Relaxed structures: YbHgSn

Films of YbHgSn with (11-20) faces were cut to different thicknesses. Each has the bulk's composition, and bare surfaces. The in-plane lattice was held at the bulk's, and all atoms relaxed.

YbHgSn (P63mc), relaxed in PBEsol:
{"group": "P6_3mc", "cell": {"a": 4.801, "c": 7.462}, "sites": [["Hg", "2b", "1/3", "2/3", 0.1901], ["Sn", "2b", "1/3", "2/3", 0.784], ["Yb", "2a", 0, 0, 0.0019]]}

The (11-20) surface of YbHgSn (P63mc), 4.8 Å film, relaxed in PBEsol:
12
Lattice="7.4632 0 0 0 8.3145 0 0 0 15.4007" pbc="T T F"
Sn 1.924 1.581 6.271
Sn 5.655 6.733 6.271
Hg 5.66 1.419 6.361
Hg 1.928 6.896 6.361
Yb 0.059 4.157 7
Yb 3.791 4.158 7
Yb 0.059 0 8.401
Yb 3.791 0 8.401
Hg 1.928 2.738 9.04
Hg 5.66 5.576 9.04
Sn 5.655 2.576 9.13
Sn 1.924 5.739 9.13

The (11-20) surface of YbHgSn (P63mc), 7.2 Å film, relaxed in PBEsol:
18
Lattice="7.4632 0 0 0 8.3145 0 0 0 17.8014" pbc="T T F"
Sn 1.639 1.553 6.201
Sn 5.37 6.762 6.201
Hg 6.178 1.193 6.472
Hg 2.447 7.121 6.472
Yb 3.621 4.133 6.683
Yb 7.353 4.181 6.683
Yb 3.868 0.028 8.901
Hg 1.994 2.579 8.901
Sn 5.383 2.746 8.901
Sn 1.651 5.568 8.901
Hg 5.726 5.736 8.901
Yb 0.137 8.287 8.901
Yb 3.621 4.133 11.118
Yb 7.353 4.181 11.118
Hg 6.178 1.193 11.329
Hg 2.447 7.121 11.329
Sn 1.639 1.553 11.601
Sn 5.37 6.762 11.601

The (11-20) surface of YbHgSn (P63mc), 9.6 Å film, relaxed in PBEsol:
24
Lattice="7.4632 0 0 0 8.3145 0 0 0 20.2021" pbc="T T F"
Sn 2.139 1.516 6.24
Sn 5.871 6.799 6.24
Hg 5.29 1.454 6.28
Hg 1.558 6.861 6.28
Yb 0.051 3.952 6.652
Yb 3.782 4.363 6.652
Yb 0.025 0.221 8.588
Yb 3.756 8.093 8.588
Hg 2.398 2.679 8.888
Hg 6.13 5.635 8.888
Sn 5.382 2.838 8.99
Sn 1.65 5.476 8.99
Sn 1.65 1.319 11.212
Sn 5.382 6.995 11.212
Hg 6.13 1.478 11.314
Hg 2.398 6.836 11.314
Yb 3.756 3.936 11.614
Yb 0.025 4.378 11.614
Yb 3.782 0.206 13.55
Yb 0.051 8.109 13.55
Hg 1.558 2.704 13.922
Hg 5.29 5.611 13.922
Sn 5.871 2.641 13.962
Sn 2.139 5.673 13.962
